Tetragonal Ba2AlO4 from first principles

Ba2AlO4 was built from Ba2InO4 (I4/mmm) by replacing In by Al.

Our DFT code relaxed the cell in r2SCAN, with our DFT code's soft PAW datasets, plane waves to 500 eV, Gaussian smearing of 0.1 eV. A copy was also relaxed with the hybrid HSE06 (our DFT code), PBEsol (our DFT code) and the machine-learned potential SevenNet-l3i5.

Computing times, on virtual CPUs of a shared AMD EPYC server
Method | k-points | One run
r2SCAN (our DFT code) | 9×9×9 | 56 s on 1 CPU
r2SCAN (VASP) | 9×9×9 | not given
PBEsol (our DFT code) | 9×9×9 | 29 s on 1 CPU
SCAN+rVV10 (VASP) | 9×9×9 | not given
r2SCAN+D4 (our DFT code) | 9×9×9 | 1.8 min on 1 CPU
HSE06 (our DFT code) | 7×7×7 | 71 s on 4 CPUs
SevenNet-l3i5 | n/a | under 1 s on 1 CPU
One run is the wall time to compute the 7-atom cell from scratch, at fixed geometry with those k-points, plus any analysis of its bands, orbitals and charges, which differs between methods.

HSE06 tends to make a metal's bands too wide and its moments too large, so a GGA is often nearer to measurement. The density of states is a broadened average over interpolated bands, and can be 20% or more from the value at the Fermi level itself.

Tetragonal, I4/mmm (No. 139), with a = 3.942 Å, c = 13.184 Å
O 4c (0, 1/2, 0), 4e (0, 0, 0.1452)
Al 2a (0, 0, 0)
Ba 4e (0, 0, 0.3573)

At 0 K, PBEsol finds no imaginary vibration at the zone centre.

Formation energy (eV/atom): r2SCAN gives −2.786, HSE06 gives −2.501, PBEsol gives −2.656, SevenNet-l3i5 gives −2.542
Volume per atom (Å³): r2SCAN gives 14.63, HSE06 gives 14.57, PBEsol gives 14.28, SevenNet-l3i5 gives 15.26
Bulk modulus (GPa): HSE06 gives 94, PBEsol gives 100, SevenNet-l3i5 gives 83
Density of states at E_F (states/eV per atom): r2SCAN gives 1.04, HSE06 gives 0.61, PBEsol gives 1.01
Shear modulus (GPa): HSE06 gives 48, PBEsol gives 44, SevenNet-l3i5 gives 39
Debye temperature from elasticity (K): HSE06 gives 388, PBEsol gives 368, SevenNet-l3i5 gives 350
Highest phonon at Γ (cm⁻¹): HSE06 gives 497, PBEsol gives 516, SevenNet-l3i5 gives 504

It has no band gap in r2SCAN, and the states at the Fermi level are mainly O p. It has none in HSE06 either.